Hexagonal Cr3Fe3Sn2 from first principles

The starting structure is that of Mn3Sn (P6_3/mmc), with Mn replaced by equal parts of Cr and Fe in one ordered arrangement.

How was it computed?
VASP relaxed the cell in PBE, with PBE PAW potentials (Cr_pv, Fe, Sn_d), a 500 eV cutoff, Gaussian smearing of 0.1 eV. That geometry also served for revTPSS (VASP). A copy was also relaxed with the machine-learned potential PET-OMat-S.

Computing times, on virtual CPUs of a shared server
Method | k-points | One run
PBE (VASP) | 7×7×8 | 3 min on 4 CPUs
revTPSS (VASP) | 7×7×8 | 27 min on 6 CPUs
PET-OMat-S | n/a | under 1 s on 1 CPU
One run is the wall time to compute the 8-atom cell from scratch, at fixed geometry with those k-points, plus any analysis of its bands, orbitals and charges, which differs between methods.

The density of states is a broadened average over interpolated bands, and can be 20% or more from the value at the Fermi level itself. The spins were started parallel, and another order may lie lower. The k-mesh alone can make changes of about 3% in the density of states, so its trend here is hardly resolved.

Where are the atoms?
data_Cr3Fe3Sn2
_symmetry_space_group_name_H-M 'P-6m2'
_symmetry_Int_Tables_number 187
_cell_length_a 5.5
_cell_length_b 5.5
_cell_length_c 4.347
_cell_angle_alpha 90
_cell_angle_beta 90
_cell_angle_gamma 120
loop_
_atom_site_label
_atom_site_fract_x
_atom_site_fract_y
_atom_site_fract_z
Cr1 0.2783 0.1391 0.5
Fe1 0.1488 0.2976 0
Sn1 0.6667 0.3333 0
Sn2 0.3333 0.6667 0.5

What does the calculation predict?
Property | PBE | PET-OMat-S | revTPSS
Formation energy (eV/atom) | 0.186 | 0.204 | n/a
Spin moment per atom (μB) | 0.90 | n/a | 0.92
Volume per atom (Å³) | 14.24 | 14.04 | n/a
Bulk modulus (GPa) | n/a | 119 | n/a
Density of states at E_F (states/eV per atom) | 0.70 | n/a | 0.63

It has no band gap in PBE, and the states at the Fermi level are mainly Cr d and Fe d. LDA in the program GPAW has no result, as it didn't converge within the allowed steps.

What is known of its stability?
At 0 K, PET-OMat-S finds no imaginary vibration in a supercell of 64 atoms. In PBE it is unstable against its elements.